Magnetic moments of SrTlVO4 (P212121)

The starting structure is Materials Project mp-560156.

VASP relaxed the atoms and the lattice in PBE+U, with PBE PAW potentials (O, V_pv, Sr_sv, Tl_d), a 520 eV cutoff, Gaussian smearing of 0.05 eV, U = 3.25 eV on V d and 4×3×2 k-points along the computed cell's own vectors. r2SCAN was run once at that geometry, with no U, from the same starting spins. The spins are collinear and spin–orbit coupling is left out, so no moment has an orbital part. An atom's moment is the part within a sphere round it, so the atoms' moments needn't add up to the cell's.

Computing times, on virtual CPUs of a shared server
Method | k-points | Work | Runs | Total CPU time
PBE+U (VASP) | 4×3×2 | 1 cell of 28 atoms, relaxed | 4 | 3.7 h
r2SCAN (VASP) | 4×3×2 | 1 cell of 28 atoms, fixed geometry | 1 | 1.8 h
A total includes any relaxation, mostly from another method's geometry, and further runs for band edges, spin states, other properties or references, whose cells and meshes can differ.

The PBE+U formation energy is against the pure elements, each relaxed by the same method but with no U on V. It includes the fitted corrections of Wang et al. (2021) that the Materials Project uses: −0.687 eV for each O and −1.700 eV for each V. In a test on known compounds, such values lay typically 0.05 eV per atom from measured enthalpies, and over 0.18 in one case of ten. It doesn't show whether the crystal is stable against other compounds.

The crystal is orthorhombic, P212121 (No. 19), with a = 5.976 Å, b = 7.666 Å, c = 10.169 Å. These and the sites are of the conventional cell, and the computed one has 28 atoms.

Element | Site | Position | Spin moment in PBE+U (μB) | Spin moment in r2SCAN (μB)
O | 4a | 0.2358, 0.4948, 0.1660 | 0.00 | 0.00
O | 4a | 0.4995, 0.0548, 0.0775 | 0.00 | 0.00
O | 4a | 0.2524, 0.0512, 0.8308 | 0.00 | 0.00
O | 4a | 0.0765, 0.2505, 0.4377 | 0.00 | 0.00
V | 4a | 0.0181, 0.0303, 0.4177 | 0.00 | 0.00
Sr | 4a | 0.4778, 1/4, 0.2954 | 0.00 | 0.00
Tl | 4a | 0.0244, 0.5832, 0.4222 | 0.00 | 0.00

Property | Method and value
Net spin moment of the 28-atom cell | PBE+U gives 0.00 μB, r2SCAN gives 0.01 μB
Formation energy | PBE+U gives −2.525 eV/atom
Volume | PBE+U gives 16.64 Å³ per atom

In PBE+U the state given has no atom with a moment of 0.1 μB or more, and a gap at the computed k-points. Its spins started with sizes of 3 μB on V. The crystal was first relaxed from a start with parallel spins, and two other patterns of signs were then tried at that geometry. Both ended with much the same moments as the first. An order that wasn't tried may lie lower. The relaxation kept the symmetry of the atoms and their starting spins. Any distortions of under 0.02 Å were then averaged out.

The measured lattice constant a is 5.8457 Å (Crystallography Open Database entry 2002532, 1992), while PBE+U gives 5.976 Å. The measured lattice constant b is 7.5721 Å (Crystallography Open Database entry 2002532, 1992), while PBE+U gives 7.666 Å. The measured lattice constant c is 10.0118 Å (Crystallography Open Database entry 2002532, 1992), while PBE+U gives 10.169 Å.